Relaxed structures: Ag2Mn2TiSe6

In Ag2Mn2TiSe6, a fraction x of the Ag atoms was replaced by Li. Every composition used one cell of 11 atoms with 2 of these sites, and the atoms and the lattice relaxed.

Ag2Mn2TiSe6 (P-31m), spin-polarized, relaxed in r2SCAN (VASP):
{"group": "P-31m", "cell": {"a": 6.455, "c": 6.499}, "sites": [["Ag", "2c", "1/3", "2/3", 0], ["Mn", "2d", "1/3", "2/3", 0.5], ["Se", "6k", 0, 0.3271, 0.7246], ["Ti", "1b", 0, 0, 0.5]]}

LiAgMn2TiSe6 (P312), spin-polarized, relaxed in PBEsol (VASP):
{"group": "P312", "cell": {"a": 6.222, "c": 6.379}, "sites": [["Ag", "1a", 0, 0, 0], ["Li", "1e", "2/3", "1/3", 0], ["Mn", "1b", 0, 0, 0.5], ["Mn", "1f", "2/3", "1/3", 0.5], ["Se", "6l", 0.3436, 0.0036, 0.271], ["Ti", "1d", "1/3", "2/3", 0.5]]}

Li2Mn2TiSe6 (P-31m), spin-polarized, relaxed in PBEsol (VASP):
{"group": "P-31m", "cell": {"a": 6.038, "c": 6.44}, "sites": [["Li", "2c", "1/3", "2/3", 0], ["Mn", "2d", "1/3", "2/3", 0.5], ["Se", "6k", 0, 0.3424, 0.2745], ["Ti", "1b", 0, 0, 0.5]]}
